Relaxed structures: W3S5Te

One point defect at a time was put into a sheet of W3S5Te: W vacancy (next to 6 S); W vacancy (next to 5 S and 1 Te). The perfect cell has 27 atoms. Its lattice was held, and the atoms relaxed.

A sheet of W3S5Te, relaxed in PBEsol (VASP):
27
Lattice="7.208 6.2919 0 -9.0351 3.1479 0 0 0 16.5541" pbc="T T F"
S 0.7 1.768 6.525
S -2.336 2.812 6.504
S 0.091 4.914 6.525
S -2.945 5.959 6.504
S 5.481 5.958 6.504
S -0.518 8.061 6.525
S -5.344 3.862 6.608
S 3.082 3.861 6.608
S 2.473 7.008 6.608
W -1.123 1.415 8.048
W -1.732 4.561 8.048
W -2.341 7.708 8.048
W -4.096 2.472 8.108
W -7.183 3.506 8.109
W 1.243 3.505 8.109
W -4.705 5.618 8.108
W 3.721 5.617 8.108
W 0.634 6.652 8.109
S 0.629 1.754 9.633
S -2.275 2.824 9.617
S 0.02 4.901 9.633
S -2.884 5.971 9.617
S 5.542 5.969 9.617
S -0.589 8.047 9.633
Te -5.343 3.863 10.067
Te 3.083 3.861 10.067
Te 2.474 7.008 10.067

A neutral W vacancy (next to 6 S) in a sheet of W3S5Te, 27-atom cell, spin-polarized, relaxed in PBEsol (VASP):
26
Lattice="7.208 6.2919 0 -9.0351 3.1479 0 0 0 16.5541" pbc="T T F"
S 0.691 1.789 6.534
S -2.363 2.727 6.475
S -3.002 6.028 6.475
S 5.447 5.951 6.488
S -0.518 8.038 6.534
S -5.303 3.87 6.592
S 3.023 3.897 6.609
S 2.432 6.952 6.609
S -0.042 4.889 6.714
W -1.125 1.383 8.046
W -4.041 2.416 8.035
W -4.675 5.691 8.035
W -2.355 7.737 8.046
W -7.169 3.509 8.094
W 1.227 3.528 8.149
W 3.71 5.615 8.123
W 0.628 6.625 8.149
S -2.248 2.795 9.54
S -2.87 6.008 9.54
S 0.638 1.74 9.635
S 5.528 5.967 9.622
S -0.587 8.064 9.635
S 0.121 4.92 9.744
Te -5.271 3.876 9.991
Te 3.116 3.855 10.1
Te 2.502 7.025 10.1

A neutral W vacancy (next to 5 S and 1 Te) in a sheet of W3S5Te, 27-atom cell, relaxed in PBEsol (VASP):
26
Lattice="7.208 6.2919 0 -9.0351 3.1479 0 0 0 16.5541" pbc="T T F"
S -5.137 3.902 6.421
S -2.235 2.798 6.504
S 0.092 4.915 6.537
S -2.857 6.01 6.504
S 3.082 3.88 6.571
S 5.572 5.975 6.586
S 2.48 6.99 6.571
S 0.789 1.726 6.696
S -0.451 8.133 6.696
W -4.091 2.489 7.989
W -4.694 5.604 7.989
W -1.096 1.441 8.146
W 1.226 3.505 8.103
W -1.725 4.563 8.053
W 3.738 5.62 8.104
W 0.618 6.645 8.103
W -2.306 7.694 8.146
S -2.369 2.863 9.612
S -2.957 5.9 9.612
Te -5.796 3.775 9.712
S 0.016 4.9 9.654
S 5.532 5.967 9.673
S 0.563 1.843 9.754
S -0.617 7.94 9.754
Te 3.097 3.815 10.03
Te 2.469 7.056 10.03
